Crystal record: Pb4HgZnTe6 (P3m1)

Pb4HgZnTe6 was built from Cd4HgZnSe6 (P3m1; itself made from CdSe by substitution) by replacing Se by Te, then replacing Cd by Pb.

The geometry is from HSE06 (our DFT code, 420 eV cutoff) under symmetry constraints. Values from r2SCAN (our DFT code) and the machine-learned potential SevenNet-l3i5 follow a separate relaxation.

Computing times, on virtual CPUs of a shared AMD EPYC server
Method | k-points | One run
HSE06 (our DFT code) | 4×4×1 | 74 s on 2 CPUs
r2SCAN (our DFT code) | 7×7×1 | 70 s on 1 CPU
GLLB-SC (GPAW) | 7×7×1 | not given
TASK (VASP) | 7×7×1 | not given
B3LYP (our DFT code) | 4×4×1 | 80 s on 2 CPUs
SevenNet-l3i5 | n/a | under 1 s on 1 CPU
One run is the wall time to compute the 12-atom cell from scratch, at fixed geometry with those k-points, plus any analysis of its bands, orbitals and charges, which differs between methods. Semilocal runs correct the energies, forces and stresses of HSE06 (our DFT code) and B3LYP (our DFT code) for a coarse k-mesh, and a single run's time leaves them out.

The cell's proportions changed by 25% as it relaxed. A machine-learned potential finds that this structure, once disturbed, distorts and gains at least 77 meV per atom. Spin-orbit coupling is left out of the properties listed below, though the crystal holds Hg, Pb and Te. The HSE06 k-mesh is coarse, which can put its gap about 0.05 eV off.

The crystal is trigonal (P3m1). Its primitive cell in extended XYZ format, in Å:
12
Lattice="4.5063 0 0 -2.2532 3.9026 0 0 0 28.2617" pbc="T T T"
Zn 0 0 14.374
Te 0 0 8.439
Te 2.253 1.301 3.277
Te 0 0 17.205
Te 2.253 1.301 13.691
Te 0 0 26.375
Te 2.253 1.301 22.439
Pb 0 0 4.863
Pb 2.253 1.301 10.035
Pb 2.253 1.301 18.789
Pb 2.253 1.301 27.947
Hg 0 0 23.38

At 0 K, HSE06 finds a vibration that is very soft or unstable.

Property | HSE06 | r2SCAN | SevenNet-l3i5
Band gap (eV) | 1.05 | 0.75 | n/a
Formation energy (eV/atom) | −0.313 | −0.306 | −0.263
Volume per atom (Å³) | 41.42 | 41.15 | 41.98
Harmonic-mean electron mass (m_e) | n/a | 0.432 | n/a
Harmonic-mean hole mass (m_e) | n/a | 0.50 | n/a
Highest TO phonon at Γ (cm⁻¹) | 162 | 161 | 148

In HSE06 the gap is indirect. OptB88-vdW in the program VASP disagrees on the harmonic-mean electron mass, giving 0.101 m_e. Local-orbital PBEsol+D3 in the program GPAW disagrees on the harmonic-mean electron mass, giving 0.116 m_e.